Relaxed structures: H2ZnSO5

One point defect at a time was put into H2ZnSO5: S vacancy; Zn-on-S antisite; Zn vacancy. The perfect cell has 36 atoms. Its lattice was held, and the atoms relaxed.

H2ZnSO5 (C2/c), relaxed in r2SCAN:
{"group": "C2/c", "cell": {"a": 6.821, "b": 7.709, "c": 7.496, "beta": 116.06}, "sites": [["H", "8f", 0.0878, 0.0415, 0.2056], ["O", "4e", 0, 0.1163, 0.25], ["O", "8f", 0.0179, 0.3015, 0.5968], ["O", "8f", 0.1975, 0.4772, 0.3408], ["S", "4e", 0, 0.4103, 0.75], ["Zn", "4d", 0.25, 0.25, 0.5]]}

H2ZnSO5 (C2/c), relaxed in r2SCAN+rVV10:
{"group": "C2/c", "cell": {"a": 6.809, "b": 7.649, "c": 7.441, "beta": 116.6}, "sites": [["H", "8f", 0.0876, 0.0397, 0.2047], ["O", "4e", 0, 0.115, 0.25], ["O", "8f", 0.0146, 0.2984, 0.594], ["O", "8f", 0.1986, 0.4785, 0.3406], ["S", "4e", 0, 0.4077, 0.75], ["Zn", "4d", 0.25, 0.25, 0.5]]}

A neutral S vacancy in H2ZnSO5 (C2/c), 36-atom cell, spin-polarized, relaxed in r2SCAN:
{"group": "C2", "cell": {"a": 13.47, "b": 7.709, "c": 6.821, "beta": 91.0}, "sites": [["H", "4c", 0.0206, 0.8344, 0.6117], ["H", "4c", 0.0223, 0.3326, 0.1104], ["H", "4c", 0.2288, 0.9118, 0.6355], ["H", "4c", 0.2296, 0.4159, 0.1425], ["O", "2a", 0, 0.2587, 0], ["O", "2b", 0, 0.76, 0.5], ["O", "4c", 0.0432, 0.3942, 0.371], ["O", "4c", 0.0455, 0.8975, 0.8474], ["O", "4c", 0.0684, 0.1978, 0.5748], ["O", "4c", 0.0759, 0.6756, 0.0965], ["O", "4c", 0.1703, 0.0649, 0.1423], ["O", "4c", 0.1809, 0.5814, 0.6592], ["O", "4c", 0.202, 0.851, 0.3987], ["O", "4c", 0.2025, 0.3499, 0.8996], ["O", "4c", 0.2496, 0.9888, 0.745], ["S", "2a", 0, 0.7847, 0], ["S", "4c", 0.247, 0.9637, 0.246], ["Zn", "4c", 0.1223, 0.1278, 0.8598], ["Zn", "4c", 0.1225, 0.6164, 0.3837]]}

A neutral S vacancy in H2ZnSO5 (C2/c), 36-atom cell, spin-polarized, relaxed in PBEsol:
{"group": "C2", "cell": {"a": 13.487, "b": 7.835, "c": 6.703, "beta": 90.6}, "sites": [["H", "4c", 0.0204, 0.8284, 0.617], ["H", "4c", 0.0212, 0.3298, 0.1168], ["H", "4c", 0.2287, 0.918, 0.6284], ["H", "4c", 0.2305, 0.4204, 0.1388], ["O", "2a", 0, 0.257, 0], ["O", "2b", 0, 0.754, 0.5], ["O", "4c", 0.0444, 0.9002, 0.841], ["O", "4c", 0.0454, 0.3932, 0.3708], ["O", "4c", 0.0654, 0.2064, 0.5827], ["O", "4c", 0.0771, 0.6804, 0.0944], ["O", "4c", 0.1681, 0.0593, 0.1456], ["O", "4c", 0.1791, 0.5758, 0.6627], ["O", "4c", 0.204, 0.848, 0.4044], ["O", "4c", 0.2047, 0.3477, 0.9083], ["O", "4c", 0.2493, 0.9942, 0.7441], ["S", "2a", 0, 0.7883, 0], ["S", "4c", 0.247, 0.9602, 0.2453], ["Zn", "4c", 0.1218, 0.6154, 0.3834], ["Zn", "4c", 0.123, 0.1286, 0.8606]]}

A neutral S vacancy in H2ZnSO5 (C2/c), 36-atom cell, spin-polarized, relaxed in r2SCAN+rVV10:
{"group": "C2", "cell": {"a": 13.308, "b": 7.649, "c": 6.809, "beta": 90.62}, "sites": [["H", "4c", 0.021, 0.8357, 0.6117], ["H", "4c", 0.0231, 0.3349, 0.1099], ["H", "4c", 0.2282, 0.9088, 0.6361], ["H", "4c", 0.2295, 0.4145, 0.1419], ["O", "2a", 0, 0.2603, 0], ["O", "2b", 0, 0.7606, 0.5], ["O", "4c", 0.0429, 0.3919, 0.3707], ["O", "4c", 0.0456, 0.8963, 0.8463], ["O", "4c", 0.0695, 0.1951, 0.5733], ["O", "4c", 0.077, 0.6725, 0.0954], ["O", "4c", 0.1684, 0.0676, 0.1437], ["O", "4c", 0.1799, 0.5844, 0.661], ["O", "4c", 0.2014, 0.8529, 0.3995], ["O", "4c", 0.2028, 0.3514, 0.901], ["O", "4c", 0.2495, 0.9874, 0.7446], ["S", "2a", 0, 0.7823, 0], ["S", "4c", 0.2466, 0.9664, 0.2457], ["Zn", "4c", 0.122, 0.1286, 0.8588], ["Zn", "4c", 0.1226, 0.6156, 0.384]]}

A neutral Zn-on-S antisite in H2ZnSO5 (C2/c), 36-atom cell, spin-polarized, relaxed in r2SCAN:
36
Lattice="-6.8206 0 0.0118 0.1293 -3.8543 6.7338 0.1293 3.8543 6.7338" pbc="T T T"
O -5.277 -0.192 1.14
H -0.159 0.264 1.415
O -0.895 0.822 1.747
S -4.257 0.705 1.756
H -1.636 0.253 2.07
O -3.196 -0.143 2.362
O -4.908 1.506 2.799
O -5.25 -1.76 3.626
O -0.402 0.349 4.358
H -1.724 -0.367 4.722
O -2.461 -0.971 5.055
Zn -5.871 -0.781 5.061
H -3.197 -0.367 5.387
O -4.519 0.349 5.752
O -2.969 2.467 6.165
O -6.492 -1.76 6.495
Zn -1.629 -1.947 6.775
Zn -4.889 1.99 6.778
O -0.014 1.506 7.31
O -3.517 -2.282 7.469
O -1.726 -0.143 7.748
H -3.285 0.253 8.04
S -0.665 0.705 8.353
O -4.026 0.822 8.363
H -4.763 0.264 8.695
O -6.465 -0.192 8.981
O -1.275 1.572 9.374
Zn 0.097 -1.864 10.066
Zn -3.163 1.907 10.068
O -1.823 -1.387 10.679
O -3.438 0.284 11.282
H -5.002 -0.329 11.484
O -5.742 -0.905 11.794
S -2.332 -0.581 11.789
H -6.482 -0.329 12.105
O -1.225 0.284 12.295

A neutral Zn-on-S antisite in H2ZnSO5 (C2/c), 36-atom cell, spin-polarized, relaxed in PBEsol:
36
Lattice="-6.7031 0 0.0343 0.1049 -3.9176 6.7426 0.1049 3.9176 6.7426" pbc="T T T"
O -5.238 -0.22 1.11
H -0.097 0.353 1.375
S -4.184 0.666 1.71
O -0.864 0.923 1.686
H -1.621 0.333 2.006
O -3.103 -0.2 2.289
O -4.795 1.491 2.763
Zn -3.249 -1.952 3.404
O -5.147 -1.71 3.746
O -0.441 0.349 4.36
H -1.653 -0.343 4.724
O -2.435 -0.971 5.07
Zn -5.787 -0.673 5.087
H -3.217 -0.343 5.415
O -4.429 0.349 5.78
O -2.951 2.473 6.182
O -6.426 -1.71 6.428
Zn -1.621 -1.952 6.736
Zn -4.866 1.962 6.774
O -3.477 -2.399 7.402
O -0.075 1.491 7.377
O -1.767 -0.2 7.85
H -3.249 0.333 8.133
S -0.686 0.666 8.43
O -4.006 0.923 8.453
H -4.773 0.353 8.765
O -6.335 -0.22 9.064
O -1.288 1.519 9.481
Zn 0.101 -1.955 10.108
O -1.814 -1.444 10.7
O -3.432 0.242 11.285
H -4.921 -0.359 11.529
O -5.682 -0.95 11.83
S -2.33 -0.628 11.812
H -6.442 -0.359 12.13
O -1.229 0.242 12.34

A neutral Zn-on-S antisite in H2ZnSO5 (C2/c), 36-atom cell, spin-polarized, relaxed in r2SCAN+rVV10:
36
Lattice="-6.8091 0 0.0347 0.1063 -3.8244 6.6531 0.1063 3.8244 6.6531" pbc="T T T"
O -5.274 -0.18 1.141
H -0.16 0.229 1.413
O -0.897 0.788 1.747
S -4.256 0.72 1.755
H -1.645 0.225 2.067
O -3.196 -0.131 2.359
O -4.904 1.52 2.801
O -5.277 -1.749 3.55
O -0.414 0.344 4.341
H -1.733 -0.358 4.676
O -2.474 -0.966 5.003
Zn -5.878 -0.826 5.02
H -3.214 -0.358 5.329
O -4.534 0.344 5.664
O -2.961 2.439 6.126
O -6.479 -1.749 6.49
Zn -1.637 -1.936 6.706
Zn -4.901 1.975 6.7
O -0.044 1.52 7.205
O -3.538 -2.239 7.387
O -1.751 -0.131 7.647
H -3.303 0.225 7.938
S -0.691 0.72 8.25
O -4.051 0.788 8.259
H -4.788 0.229 8.593
O -6.482 -0.18 8.9
O -1.303 1.585 9.272
Zn 0.06 -1.85 9.958
Zn -3.204 1.889 9.952
O -1.88 -1.385 10.533
O -3.482 0.284 11.172
H -5.029 -0.303 11.359
O -5.772 -0.876 11.673
S -2.367 -0.585 11.656
H -6.515 -0.303 11.988
O -1.253 0.284 12.14

A neutral Zn vacancy in H2ZnSO5 (C2/c), 36-atom cell, spin-polarized, relaxed in r2SCAN:
{"group": "P-1", "cell": {"a": 6.821, "b": 7.709, "c": 7.76, "alpha": 119.78, "beta": 90.87, "gamma": 90.0}, "sites": [["H", "2i", 0.019, 0.8175, 0.7904], ["H", "2i", 0.1959, 0.1878, 0.2903], ["H", "2i", 0.2659, 0.3109, 0.7047], ["H", "2i", 0.4825, 0.3568, 0.8019], ["O", "2i", 0.0336, 0.3548, 0.662], ["O", "2i", 0.0371, 0.7807, 0.1229], ["O", "2i", 0.1125, 0.2378, 0.2226], ["O", "2i", 0.2237, 0.8864, 0.4257], ["O", "2i", 0.2405, 0.921, 0.8148], ["O", "2i", 0.2671, 0.5557, 0.1465], ["O", "2i", 0.337, 0.5915, 0.5756], ["O", "2i", 0.3746, 0.2582, 0.7518], ["O", "2i", 0.4404, 0.1279, 0.3308], ["O", "2i", 0.4919, 0.7587, 0.9027], ["S", "2i", 0.1207, 0.7144, 0.2576], ["S", "2i", 0.4096, 0.7833, 0.74], ["Zn", "1f", 0.5, 0, 0.5], ["Zn", "2i", 0.2329, 0.2442, 0.9959]]}

A neutral Zn vacancy in H2ZnSO5 (C2/c), 36-atom cell, spin-polarized, relaxed in PBEsol:
{"group": "P-1", "cell": {"a": 6.703, "b": 7.799, "c": 7.799, "alpha": 60.31, "beta": 89.48, "gamma": 89.48}, "sites": [["H", "2i", 0.0085, 0.0359, 0.1703], ["H", "2i", 0.218, 0.9031, 0.8091], ["H", "2i", 0.255, 0.5998, 0.6931], ["H", "2i", 0.4857, 0.5538, 0.6487], ["O", "2i", 0.0371, 0.6906, 0.6429], ["O", "2i", 0.0427, 0.6523, 0.2456], ["O", "2i", 0.1218, 0.0144, 0.7613], ["O", "2i", 0.2198, 0.4727, 0.1105], ["O", "2i", 0.2258, 0.1142, 0.0666], ["O", "2i", 0.2818, 0.3971, 0.4458], ["O", "2i", 0.318, 0.0116, 0.4013], ["O", "2i", 0.3715, 0.502, 0.7458], ["O", "2i", 0.4482, 0.7985, 0.8684], ["O", "2i", 0.4777, 0.8607, 0.2264], ["S", "2i", 0.1232, 0.4559, 0.2906], ["S", "2i", 0.3946, 0.0442, 0.2119], ["Zn", "1e", 0.5, 0.5, 0], ["Zn", "2i", 0.239, 0.2496, 0.7525]]}

A neutral Zn vacancy in H2ZnSO5 (C2/c), 36-atom cell, spin-polarized, relaxed in r2SCAN+rVV10:
{"group": "P-1", "cell": {"a": 6.809, "b": 7.649, "c": 7.675, "alpha": 119.89, "beta": 90.54, "gamma": 90.0}, "sites": [["H", "2i", 0.0193, 0.8151, 0.7869], ["H", "2i", 0.195, 0.193, 0.297], ["H", "2i", 0.2674, 0.3135, 0.7046], ["H", "2i", 0.4843, 0.3593, 0.8036], ["O", "2i", 0.0364, 0.3539, 0.661], ["O", "2i", 0.0365, 0.7879, 0.1263], ["O", "2i", 0.1115, 0.2439, 0.229], ["O", "2i", 0.2221, 0.8896, 0.431], ["O", "2i", 0.2399, 0.9208, 0.8196], ["O", "2i", 0.2654, 0.5575, 0.1449], ["O", "2i", 0.3367, 0.5892, 0.5729], ["O", "2i", 0.376, 0.26, 0.752], ["O", "2i", 0.4401, 0.1274, 0.3284], ["O", "2i", 0.491, 0.7535, 0.9036], ["S", "2i", 0.119, 0.718, 0.2602], ["S", "2i", 0.4093, 0.7814, 0.7412], ["Zn", "1f", 0.5, 0, 0.5], ["Zn", "2i", 0.2323, 0.2448, 0.9967]]}
